Computed properties of PdPtTe2 (C2/m)

The starting structure is that of PtTe (R-3m), with 1/2 of the Pt replaced by Pd in one ordered arrangement.

We optimised the atoms and lattice with plane-wave PBE in VASP, keeping the symmetry. For comparison we relaxed it with the machine-learned potential PET-OMAD-S.

Computing times, on virtual CPUs of a shared server
Method | k-points | One run
PBE (VASP) | 10×10×6 | 4.7 min on 4 CPUs
PET-OMAD-S | n/a | under 1 s on 1 CPU
One run is the wall time to compute the 8-atom cell from scratch, at fixed geometry with those k-points, plus any analysis of its bands, orbitals and charges, which differs between methods.

The density of states is a broadened average over interpolated bands, and can be 20% or more from the value at the Fermi level itself.

The crystal is monoclinic (C2/m). Its primitive cell in POSCAR format:
PdPtTe2
1.0
6.8557 -2.0168 -0.0463
6.8557 2.0168 -0.0463
-1.1449 0 6.873
Pd Te Pt
2 4 2
Direct
0.0522 0.0522 0.686
0.9478 0.9478 0.314
0.6441 0.6441 0.5485
0.8553 0.8553 0.9501
0.1447 0.1447 0.0499
0.3559 0.3559 0.4515
0.4449 0.4449 0.8163
0.5551 0.5551 0.1837

Formation energy (eV/atom): PBE gives −0.310, PET-OMAD-S gives −0.271
Volume per atom (Å³): PBE gives 23.73, PET-OMAD-S gives 22.18
Bulk modulus (GPa): PET-OMAD-S gives 73
Density of states at E_F (states/eV per atom): PBE gives 0.52

It has no band gap in PBE, and the states at the Fermi level are mainly Te p and Pt d.

At 0 K, PET-OMAD-S finds no imaginary vibration in a supercell of 64 atoms.